Relaxed structures: Ge3Si3N8

In Ge3Si3N8, every N atom was replaced by P or Sb. Each began in the structure of Ge3Si3N8, and the atoms and the lattice relaxed within its symmetry.

Ge3Si3P8 (Pm), unstable to distortion according to a learned potential, relaxed in PBEsol (VASP):
{"group": "Pm", "cell": {"a": 9.512, "b": 3.626, "c": 9.623, "beta": 117.48}, "sites": [["Ge", "1a", 0.2404, 0, 0.4044], ["Ge", "1b", 0.3899, 0.5, 0.152], ["Ge", "1b", 0.8366, 0.5, 0.206], ["P", "1a", 0.2251, 0, 0.0214], ["P", "1a", 0.3403, 0, 0.674], ["P", "1a", 0.7798, 0, 0.7281], ["P", "1a", 0.9737, 0, 0.3564], ["P", "1b", 0.0263, 0.5, 0.6221], ["P", "1b", 0.3913, 0.5, 0.3973], ["P", "1b", 0.6105, 0.5, 0.9633], ["P", "1b", 0.6609, 0.5, 0.3156], ["Si", "1a", 0.1626, 0, 0.7653], ["Si", "1a", 0.5991, 0, 0.8166], ["Si", "1b", 0.7635, 0.5, 0.5774]]}
